Relaxed structures: TaNbCN

In TaNbCN, one Nb atom in 7 was replaced by Ti, Zr or Sb. All runs used one cell of 28 atoms, in which the atoms and the lattice relaxed.

Ti substituting for Nb in TaNbCN (R3m), 1 in 7, relaxed in PBE (VASP):
{"group": "R3", "cell": {"a": 8.323, "c": 15.463}, "sites": [["C", "3a", 0, 0, 0.3583], ["C", "9b", 0.0482, 0.8095, 0.0253], ["C", "9b", 0.1462, 0.4329, 0.357], ["N", "3a", 0, 0, 0.8548], ["N", "9b", 0.0473, 0.8113, 0.5224], ["N", "9b", 0.1424, 0.4284, 0.8549], ["Nb", "9b", 0.0485, 0.8093, 0.2805], ["Nb", "9b", 0.1423, 0.4274, 0.6143], ["Ta", "3a", 0, 0, 0.1013], ["Ta", "9b", 0.0469, 0.8095, 0.768], ["Ta", "9b", 0.1424, 0.43, 0.1019], ["Ti", "3a", 0, 0, 0.6126]]}

Zr substituting for Nb in TaNbCN (R3m), 1 in 7, relaxed in PBE (VASP):
{"group": "R3", "cell": {"a": 8.362, "c": 15.559}, "sites": [["C", "3a", 0, 0, 0.3603], ["C", "9b", 0.0461, 0.8085, 0.0254], ["C", "9b", 0.1426, 0.428, 0.3586], ["N", "3a", 0, 0, 0.8549], ["N", "9b", 0.0505, 0.8062, 0.5208], ["N", "9b", 0.1421, 0.4293, 0.8548], ["Nb", "9b", 0.046, 0.8109, 0.2812], ["Nb", "9b", 0.1422, 0.4301, 0.6151], ["Ta", "3a", 0, 0, 0.1017], ["Ta", "9b", 0.0463, 0.8082, 0.7685], ["Ta", "9b", 0.1417, 0.4268, 0.1011], ["Zr", "3a", 0, 0, 0.6066]]}

Sb substituting for Nb in TaNbCN (R3m), 1 in 7, relaxed in PBE (VASP):
{"group": "R3", "cell": {"a": 8.396, "c": 15.655}, "sites": [["C", "3a", 0, 0, 0.9362], ["C", "9b", 0.044, 0.8071, 0.5979], ["C", "9b", 0.1451, 0.4278, 0.9278], ["N", "3a", 0, 0, 0.4247], ["N", "9b", 0.0537, 0.7984, 0.0916], ["N", "9b", 0.1391, 0.4302, 0.4256], ["Nb", "9b", 0.0361, 0.8124, 0.8528], ["Nb", "9b", 0.1455, 0.4395, 0.1867], ["Sb", "3a", 0, 0, 0.1774], ["Ta", "3a", 0, 0, 0.6738], ["Ta", "9b", 0.0485, 0.8064, 0.3406], ["Ta", "9b", 0.1414, 0.4245, 0.6731]]}
